Relaxed structures: PbSrTi2O6

In PbSrTi2O6, every Ti atom was replaced by Zr, Sn or Hf. Each began in the structure of PbSrTi2O6, and the atoms and the lattice relaxed within its symmetry.

PbSrHf2O6 (P4mm), held on the lattice of PbSrTi2O6, relaxed in PBE (VASP) (doubtful):
{"group": "P4mm", "cell": {"a": 3.928, "c": 8.182}, "sites": [["Hf", "1a", 0, 0, 0.0483], ["Hf", "1a", 0, 0, 0.547], ["O", "1a", 0, 0, 0.2865], ["O", "1a", 0, 0, 0.7889], ["O", "2c", 0, 0.5, 0.024], ["O", "2c", 0, 0.5, 0.5127], ["Pb", "1b", 0.5, 0.5, 0.8082], ["Sr", "1b", 0.5, 0.5, 0.3078]]}
